Relaxed structures: In2GaAlO6

A uniaxial stress strained In2GaAlO6 along [1-100]. Positive strain is tensile. The atoms and the rest of the lattice relaxed, so that the only stress is the imposed one.

In2GaAlO6 (R3), -2.4% uniaxial strain along [1-100], relaxed in PBE (VASP):
10
Lattice="-1.4652 -4.6208 -2.6569 2.9846 -4.6385 0.0003 -1.4654 -4.6213 2.658" pbc="T T T"
O 0.005 -8.143 -2.054
O 1.317 -5.868 -1.121
O -1.553 -5.862 -0.607
Al 0.058 -11.807 -0.001
In 0.023 -8.793 -0.012
Ga 0.037 -4.916 0.006
In -0.006 -1.894 0.013
O 1.761 -8.136 1.011
O -1.68 -8.118 1.051
O 0.307 -5.865 1.72

In2GaAlO6 (R3), -1.2% uniaxial strain along [1-100], relaxed in PBE (VASP):
10
Lattice="-1.4921 -4.6085 -2.6446 3.0126 -4.618 0.0004 -1.4921 -4.609 2.6455" pbc="T T T"
O -0.01 -8.112 -2.044
O 1.324 -5.848 -1.112
O -1.587 -5.844 -0.603
Al 0.03 -11.772 0
In 0.012 -8.761 -0.006
Ga 0.019 -4.903 0.004
In -0.003 -1.883 0.007
O -1.714 -8.099 1.045
O 1.769 -8.109 1.004
O 0.3 -5.846 1.713

In2GaAlO6 (R3), +1.2% uniaxial strain along [1-100], relaxed in PBE (VASP):
10
Lattice="-1.5486 -4.5915 -2.6203 3.0655 -4.5804 -0.0008 -1.5486 -4.5906 2.6187" pbc="T T T"
O -0.041 -8.058 -2.024
O 1.336 -5.812 -1.098
O -1.658 -5.817 -0.599
Al -0.034 -11.715 -0.001
In -0.014 -8.709 0.005
Ga -0.022 -4.884 -0.005
In 0.002 -1.868 -0.007
O -1.786 -8.072 1.032
O 1.777 -8.062 0.988
O 0.28 -5.814 1.695

In2GaAlO6 (R3), +2.4% uniaxial strain along [1-100], relaxed in PBE (VASP):
10
Lattice="-1.5789 -4.5874 -2.6082 3.0898 -4.5632 -0.002 -1.579 -4.5852 2.6044" pbc="T T T"
O -0.058 -8.035 -2.013
O 1.341 -5.797 -1.092
O -1.695 -5.809 -0.598
Al -0.072 -11.694 -0.002
In -0.032 -8.689 0.01
Ga -0.046 -4.88 -0.01
In 0.004 -1.864 -0.014
O -1.825 -8.065 1.026
O 1.776 -8.044 0.98
O 0.266 -5.802 1.683

In2GaAlO6 (R3), +2.4% uniaxial strain along [1-100], other dimensions held, relaxed in PBE (VASP):
10
Lattice="-1.5563 -4.599 -2.6324 3.1125 -4.599 0 -1.5563 -4.599 2.6324" pbc="T T T"
O -0.023 -8.07 -2.026
O 1.373 -5.828 -1.102
O -1.666 -5.822 -0.607
Al -0.008 -11.749 0.003
In 0.008 -8.735 0.009
Ga -0.011 -4.906 -0.007
In 0.008 -1.881 -0.008
O -1.782 -8.087 1.038
O 1.81 -8.081 0.994
O 0.292 -5.825 1.705
